Relaxed structures: SnGe10Si

One point defect at a time was put into SnGe10Si: Si vacancy; Ge vacancy (site 9 of 10); Ge-on-Sn antisite. The perfect cell has 48 atoms. Its lattice was held, and the atoms relaxed.

SnGe10Si (P3m1), relaxed in r2SCAN:
{"group": "P3m1", "cell": {"a": 4.052, "c": 19.876}, "sites": [["Ge", "1a", 0, 0, 0.3683], ["Ge", "1a", 0, 0, 0.4912], ["Ge", "1a", 0, 0, 0.9994], ["Ge", "1b", "1/3", "2/3", 0.0398], ["Ge", "1b", "1/3", "2/3", 0.1634], ["Ge", "1b", "1/3", "2/3", 0.6764], ["Ge", "1c", "2/3", "1/3", 0.2041], ["Ge", "1c", "2/3", "1/3", 0.3278], ["Ge", "1c", "2/3", "1/3", 0.7167], ["Ge", "1c", "2/3", "1/3", 0.8408], ["Si", "1a", 0, 0, 0.8786], ["Sn", "1b", "1/3", "2/3", 0.5434]]}

SnGe10Si (P3m1), relaxed in PBEsol:
{"group": "P3m1", "cell": {"a": 4.051, "c": 19.859}, "sites": [["Ge", "1a", 0, 0, 0.3676], ["Ge", "1a", 0, 0, 0.4907], ["Ge", "1a", 0, 0, 0.9997], ["Ge", "1b", "1/3", "2/3", 0.2032], ["Ge", "1b", "1/3", "2/3", 0.3271], ["Ge", "1b", "1/3", "2/3", 0.7172], ["Ge", "1b", "1/3", "2/3", 0.8414], ["Ge", "1c", "2/3", "1/3", 0.0398], ["Ge", "1c", "2/3", "1/3", 0.1636], ["Ge", "1c", "2/3", "1/3", 0.6769], ["Si", "1a", 0, 0, 0.8788], ["Sn", "1c", "2/3", "1/3", 0.544]]}

SnGe10Si (P3m1), relaxed in r2SCAN+rVV10:
{"group": "P3m1", "cell": {"a": 4.038, "c": 19.806}, "sites": [["Ge", "1a", 0, 0, 0.0005], ["Ge", "1a", 0, 0, 0.5088], ["Ge", "1a", 0, 0, 0.6318], ["Ge", "1b", "1/3", "2/3", 0.1591], ["Ge", "1b", "1/3", "2/3", 0.2833], ["Ge", "1b", "1/3", "2/3", 0.6722], ["Ge", "1b", "1/3", "2/3", 0.796], ["Ge", "1c", "2/3", "1/3", 0.3235], ["Ge", "1c", "2/3", "1/3", 0.8365], ["Ge", "1c", "2/3", "1/3", 0.9602], ["Si", "1a", 0, 0, 0.1215], ["Sn", "1c", "2/3", "1/3", 0.4565]]}

A neutral Ge vacancy (site 9 of 10) in SnGe10Si (P3m1), 48-atom cell, spin-polarized, relaxed in r2SCAN:
{"group": "P3m1", "cell": {"a": 8.105, "c": 19.876}, "sites": [["Ge", "1a", 0, 0, 0.2036], ["Ge", "1a", 0, 0, 0.3279], ["Ge", "1a", 0, 0, 0.8304], ["Ge", "1b", "1/3", "2/3", 0.0356], ["Ge", "1b", "1/3", "2/3", 0.1613], ["Ge", "1b", "1/3", "2/3", 0.6791], ["Ge", "1c", "2/3", "1/3", 0.371], ["Ge", "1c", "2/3", "1/3", 0.4959], ["Ge", "1c", "2/3", "1/3", 0.9976], ["Ge", "3d", 0.0004, 0.5002, 0.2035], ["Ge", "3d", 0.0007, 0.5004, 0.8385], ["Ge", "3d", 0.1648, 0.3295, 0.9963], ["Ge", "3d", 0.1654, 0.3308, 0.4927], ["Ge", "3d", 0.1664, 0.3327, 0.3693], ["Ge", "3d", 0.299, 0.1495, 0.6847], ["Ge", "3d", 0.3331, 0.1665, 0.1628], ["Ge", "3d", 0.3334, 0.1667, 0.0384], ["Ge", "3d", 0.5002, 0.0004, 0.3284], ["Ge", "3d", 0.5027, 0.0054, 0.7143], ["Si", "1c", "2/3", "1/3", 0.8765], ["Si", "3d", 0.1653, 0.3305, 0.8739], ["Sn", "1b", "1/3", "2/3", 0.5454], ["Sn", "3d", 0.3304, 0.1652, 0.5501]]}

A neutral Ge vacancy (site 9 of 10) in SnGe10Si (P3m1), 48-atom cell, spin-polarized, relaxed in PBEsol:
{"group": "P3m1", "cell": {"a": 8.102, "c": 19.859}, "sites": [["Ge", "1a", 0, 0, 0.2033], ["Ge", "1a", 0, 0, 0.3281], ["Ge", "1a", 0, 0, 0.8254], ["Ge", "1b", "1/3", "2/3", 0.0342], ["Ge", "1b", "1/3", "2/3", 0.1607], ["Ge", "1b", "1/3", "2/3", 0.6804], ["Ge", "1c", "2/3", "1/3", 0.3724], ["Ge", "1c", "2/3", "1/3", 0.4981], ["Ge", "1c", "2/3", "1/3", 0.9969], ["Ge", "3d", 0.0005, 0.5002, 0.2034], ["Ge", "3d", 0.001, 0.5005, 0.8377], ["Ge", "3d", 0.1645, 0.3289, 0.9951], ["Ge", "3d", 0.165, 0.3301, 0.4934], ["Ge", "3d", 0.1663, 0.3326, 0.3696], ["Ge", "3d", 0.2854, 0.1427, 0.6875], ["Ge", "3d", 0.3331, 0.1666, 0.1625], ["Ge", "3d", 0.3333, 0.1666, 0.0377], ["Ge", "3d", 0.5004, 0.0008, 0.3289], ["Ge", "3d", 0.5042, 0.0084, 0.713], ["Si", "1c", "2/3", "1/3", 0.8756], ["Si", "3d", 0.1645, 0.329, 0.8724], ["Sn", "1b", "1/3", "2/3", 0.5466], ["Sn", "3d", 0.3292, 0.1646, 0.5527]]}

A neutral Ge vacancy (site 9 of 10) in SnGe10Si (P3m1), 48-atom cell, spin-polarized, relaxed in r2SCAN+rVV10:
{"group": "P3m1", "cell": {"a": 8.076, "c": 19.806}, "sites": [["Ge", "1a", 0, 0, 0.2036], ["Ge", "1a", 0, 0, 0.3279], ["Ge", "1a", 0, 0, 0.8286], ["Ge", "1b", "1/3", "2/3", 0.0353], ["Ge", "1b", "1/3", "2/3", 0.1612], ["Ge", "1b", "1/3", "2/3", 0.6793], ["Ge", "1c", "2/3", "1/3", 0.3715], ["Ge", "1c", "2/3", "1/3", 0.4966], ["Ge", "1c", "2/3", "1/3", 0.9976], ["Ge", "3d", 0.0004, 0.5002, 0.2035], ["Ge", "3d", 0.0008, 0.5004, 0.8383], ["Ge", "3d", 0.1646, 0.3293, 0.996], ["Ge", "3d", 0.1653, 0.3306, 0.4927], ["Ge", "3d", 0.1663, 0.3327, 0.3693], ["Ge", "3d", 0.2953, 0.1476, 0.6855], ["Ge", "3d", 0.3331, 0.1665, 0.1628], ["Ge", "3d", 0.3334, 0.1667, 0.0383], ["Ge", "3d", 0.5003, 0.0005, 0.3285], ["Ge", "3d", 0.503, 0.0061, 0.714], ["Si", "1c", "2/3", "1/3", 0.8763], ["Si", "3d", 0.165, 0.3299, 0.8734], ["Sn", "1b", "1/3", "2/3", 0.5457], ["Sn", "3d", 0.3298, 0.1649, 0.5509]]}

A neutral Ge-on-Sn antisite in SnGe10Si (P3m1), 48-atom cell, relaxed in r2SCAN:
{"group": "P3m1", "cell": {"a": 8.105, "c": 19.876}, "sites": [["Ge", "1a", 0, 0, 0.0398], ["Ge", "1a", 0, 0, 0.1635], ["Ge", "1a", 0, 0, 0.5419], ["Ge", "1a", 0, 0, 0.6688], ["Ge", "1b", "1/3", "2/3", 0.3684], ["Ge", "1b", "1/3", "2/3", 0.4911], ["Ge", "1b", "1/3", "2/3", 0.9985], ["Ge", "1c", "2/3", "1/3", 0.2064], ["Ge", "1c", "2/3", "1/3", 0.3315], ["Ge", "1c", "2/3", "1/3", 0.7161], ["Ge", "1c", "2/3", "1/3", 0.8402], ["Ge", "3d", 0.0006, 0.5003, 0.676], ["Ge", "3d", 0.1652, 0.3305, 0.7146], ["Ge", "3d", 0.1658, 0.3316, 0.8393], ["Ge", "3d", 0.1663, 0.3327, 0.3283], ["Ge", "3d", 0.1666, 0.3331, 0.2045], ["Ge", "3d", 0.3196, 0.1598, 0.4945], ["Ge", "3d", 0.3305, 0.1653, 0.3707], ["Ge", "3d", "1/3", "1/6", 0.9991], ["Ge", "3d", 0.5001, 0.0001, 0.0399], ["Ge", "3d", 0.5003, 0.0006, 0.1641], ["Si", "1b", "1/3", "2/3", 0.8766], ["Si", "3d", 0.3332, 0.1666, 0.8781], ["Sn", "3d", 0.0001, 0.5, 0.5433]]}

A neutral Ge-on-Sn antisite in SnGe10Si (P3m1), 48-atom cell, relaxed in PBEsol:
{"group": "P3m1", "cell": {"a": 8.102, "c": 19.859}, "sites": [["Ge", "1a", 0, 0, 0.0394], ["Ge", "1a", 0, 0, 0.1633], ["Ge", "1a", 0, 0, 0.5427], ["Ge", "1a", 0, 0, 0.6694], ["Ge", "1b", "1/3", "2/3", 0.3678], ["Ge", "1b", "1/3", "2/3", 0.4907], ["Ge", "1b", "1/3", "2/3", 0.9985], ["Ge", "1c", "2/3", "1/3", 0.2062], ["Ge", "1c", "2/3", "1/3", 0.3313], ["Ge", "1c", "2/3", "1/3", 0.7163], ["Ge", "1c", "2/3", "1/3", 0.8406], ["Ge", "3d", 0.0008, 0.5004, 0.6764], ["Ge", "3d", 0.1652, 0.3303, 0.715], ["Ge", "3d", 0.1658, 0.3316, 0.8396], ["Ge", "3d", 0.1661, 0.3323, 0.3279], ["Ge", "3d", 0.1665, 0.3331, 0.2041], ["Ge", "3d", 0.3193, 0.1597, 0.4943], ["Ge", "3d", 0.3305, 0.1653, 0.3705], ["Ge", "3d", 0.3336, 0.1668, 0.9991], ["Ge", "3d", 0.5, 0.0001, 0.0397], ["Ge", "3d", 0.5003, 0.0006, 0.1639], ["Si", "1b", "1/3", "2/3", 0.8766], ["Si", "3d", 0.3333, 0.1667, 0.8781], ["Sn", "3d", 0.5001, 0.0001, 0.5439]]}

A neutral Ge-on-Sn antisite in SnGe10Si (P3m1), 48-atom cell, relaxed in r2SCAN+rVV10:
{"group": "P3m1", "cell": {"a": 8.076, "c": 19.806}, "sites": [["Ge", "1a", 0, 0, 0.0398], ["Ge", "1a", 0, 0, 0.1635], ["Ge", "1a", 0, 0, 0.5419], ["Ge", "1a", 0, 0, 0.6686], ["Ge", "1b", "1/3", "2/3", 0.3682], ["Ge", "1b", "1/3", "2/3", 0.491], ["Ge", "1b", "1/3", "2/3", 0.9985], ["Ge", "1c", "2/3", "1/3", 0.2065], ["Ge", "1c", "2/3", "1/3", 0.3316], ["Ge", "1c", "2/3", "1/3", 0.716], ["Ge", "1c", "2/3", "1/3", 0.8402], ["Ge", "3d", 0.0006, 0.5003, 0.6759], ["Ge", "3d", 0.1652, 0.3303, 0.7145], ["Ge", "3d", 0.1657, 0.3315, 0.8392], ["Ge", "3d", 0.1663, 0.3326, 0.3283], ["Ge", "3d", 0.1665, 0.3331, 0.2045], ["Ge", "3d", 0.3197, 0.1598, 0.4945], ["Ge", "3d", 0.3305, 0.1653, 0.3707], ["Ge", "3d", 0.3334, 0.1667, 0.9992], ["Ge", "3d", 0.5, 0.0001, 0.04], ["Ge", "3d", 0.5003, 0.0006, 0.1641], ["Si", "1b", "1/3", "2/3", 0.8765], ["Si", "3d", 0.3333, 0.1666, 0.878], ["Sn", "3d", 0.0002, 0.5001, 0.5433]]}
